Relaxed structures: In4AlP4As

Films of In4AlP4As with (11-20) faces were cut to different thicknesses. Each has the bulk's composition, and bare surfaces. Indices refer to the conventional cell of the ordered crystal (R3m). The in-plane lattice was held at the bulk's, and all atoms relaxed.

The (11-20) surface of In4AlP4As (R3m), 4.1 Å film, relaxed in PBEsol (VASP):
20
Lattice="17.0372 0.0001 0 -0.9995 7.0771 0 0 0 15.0634" pbc="T T F"
As 8.891 2.707 6.076
P 1.802 3.995 6.243
P 4.837 6.846 6.24
P 15.78 1.146 6.277
P 12.025 5.576 6.498
In 6.64 1.961 7.189
In -0.42 3.322 7.207
In 2.616 6.169 7.214
Al 13.751 0.586 7.271
In 9.757 4.847 7.3
In 10.257 1.309 7.763
In 3.116 2.631 7.85
Al 13.251 4.125 7.792
In 6.141 5.499 7.875
In -0.92 6.86 7.856
P 12.525 2.038 8.566
P 2.302 0.456 8.82
P 5.337 3.307 8.823
P 15.28 4.684 8.787
As 8.391 6.245 8.987

The (11-20) surface of In4AlP4As (R3m), 6.2 Å film, relaxed in PBEsol (VASP):
30
Lattice="17.0372 0.0001 0 -0.9995 7.0771 0 0 0 17.1267" pbc="T T F"
As 9.129 2.439 6.127
P 1.958 3.835 6.248
P 4.954 6.703 6.246
P 15.885 0.997 6.272
P 12.238 5.406 6.481
In 6.644 1.979 6.819
In -0.436 3.338 6.826
In 9.812 4.848 6.824
In 2.561 6.205 6.828
Al 13.733 0.559 7.025
In 16.757 0.128 8.563
P 2.266 0.477 8.563
In 9.997 1.679 8.563
P 12.58 1.987 8.563
In 2.781 2.994 8.563
P 5.343 3.319 8.563
Al 12.95 4.442 8.563
P 15.318 4.687 8.563
In 5.746 5.857 8.563
As 8.38 6.197 8.563
Al 13.733 0.559 10.102
In 6.644 1.979 10.308
In -0.436 3.338 10.301
In 9.812 4.848 10.303
In 2.561 6.205 10.299
P 12.238 5.406 10.646
P 15.885 0.997 10.855
P 1.958 3.835 10.879
P 4.954 6.703 10.881
As 9.129 2.439 10.999

The (11-20) surface of In4AlP4As (R3m), 8.3 Å film, relaxed in PBEsol (VASP):
40
Lattice="17.0372 0.0001 0 -0.9995 7.0771 0 0 0 19.1901" pbc="T T F"
As 9.114 2.467 6.025
P 1.909 3.848 6.213
P 4.98 6.695 6.217
P 15.88 1.002 6.258
P 12.237 5.41 6.558
In 6.702 1.931 6.917
In 2.629 6.148 6.935
In -0.433 3.3 6.965
In 9.837 4.784 6.963
Al 13.794 0.531 7.174
In 10.081 1.583 8.333
In 16.875 0.05 8.407
In 2.844 2.91 8.395
In 5.847 5.764 8.426
Al 12.982 4.379 8.548
P 2.351 0.419 8.625
P 12.611 1.95 8.637
P 5.372 3.263 8.596
P 15.337 4.653 8.658
As 8.447 6.146 8.662
P 15.837 1.115 10.532
As 8.947 2.607 10.528
Al 13.482 0.841 10.642
P 1.851 3.957 10.565
P 12.112 5.488 10.553
P 4.872 6.802 10.594
In 6.346 2.226 10.764
In 16.376 3.589 10.784
In 2.344 6.449 10.795
In 9.581 5.122 10.857
Al 13.294 4.07 12.016
In 10.336 1.245 12.227
In -0.933 6.839 12.225
In 3.129 2.61 12.256
In 6.202 5.469 12.273
P 12.737 1.871 12.632
P 15.38 4.541 12.932
P 2.409 0.309 12.977
P 5.48 3.156 12.973
As 8.614 6.005 13.165
